Crystal record: Co4W4Si7 (I4/mmm)

The starting structure is that of Fe4Nb4Si7 (I4/mmm), with Fe replaced by Co, and Nb replaced by W.

Method
VASP relaxed the atoms and the lattice in PBE, with PBE PAW potentials (Si, Co, W_sv), a 520 eV cutoff, Gaussian smearing of 0.1 eV and 6×6×6 k-points along the computed cell's own vectors. The spins are collinear and spin–orbit coupling is left out, so no moment has an orbital part. An atom's moment is the part within a sphere round it, so the atoms' moments needn't add up to the cell's.

Computing times, on virtual CPUs of a shared Intel Xeon server
Method | k-points | Work | Runs | Total CPU time
PBE (VASP) | 6×6×6 | 1 cell of 30 atoms, relaxed | 5 | 13 h
A total includes any relaxation, mostly from another method's geometry, and further runs for band edges, spin states, other properties or references, whose cells and meshes can differ.

The PBE formation energy is against the pure elements, each relaxed by the same method, and has no fitted corrections. In a test on known compounds, such values lay typically 0.05 eV per atom from measured enthalpies, and over 0.18 in one case of ten. It doesn't show whether the crystal is stable against other compounds.

Structure
The crystal is tetragonal (I4/mmm). Its 30-atom cell in extended XYZ format, in Å:
30
Lattice="-6.1704 6.1704 2.4617 6.1704 -6.1704 2.4617 6.1704 6.1704 -2.4617" pbc="T T T"
Si 3.627 3.627 0
Si 2.544 2.544 2.462
Si -2.544 2.544 2.462
Si 2.544 -2.544 2.462
Si 3.61 0 0
Si 8.731 0 0
Si 0 8.731 0
Si 0 3.61 0
Si 5.002 0 2.462
Si 1.168 6.17 0
Si 6.17 1.168 0
Si 0 5.002 2.462
Si 0 0 3.703
Si 0 0 1.221
Co 8.021 1.85 1.231
Co 4.32 -1.85 1.231
Co 8.021 -1.85 1.231
Co 4.32 1.85 1.231
Co 1.85 4.32 1.231
Co -1.85 8.021 1.231
Co 1.85 8.021 1.231
Co -1.85 4.32 1.231
W 1.649 1.649 0
W 4.522 4.522 2.462
W -4.522 4.522 2.462
W 4.522 -4.522 2.462
W 2.326 0 2.462
W 3.845 6.17 0
W 6.17 3.845 0
W 0 2.326 2.462

Spin moments in μB, in the same order of atoms:
PBE: 0.00 0.00 0.00 0.00 0.00 0.00 0.00 0.00 0.00 0.00 0.00 0.00 0.00 0.00 0.00 0.00 0.00 0.00 0.00 0.00 0.00 0.00 0.00 0.00 0.00 0.00 0.00 0.00 0.00 0.00

Results
Net spin moment of the 30-atom cell: PBE gives 0.00 μB
Formation energy: PBE gives −0.358 eV/atom
Volume: PBE gives 12.50 Å³ per atom

In PBE the state given has no atom with a moment of 0.1 μB or more, and no gap or one of under 0.1 eV. Its spins started with sizes of 2.5 μB on Co. The crystal was first relaxed from a start with parallel spins, and two other patterns of signs were then tried at that geometry. Both ended with much the same moments as the first. An order that wasn't tried may lie lower. The relaxation kept the symmetry of the atoms and their starting spins. Any distortions of under 0.02 Å were then averaged out.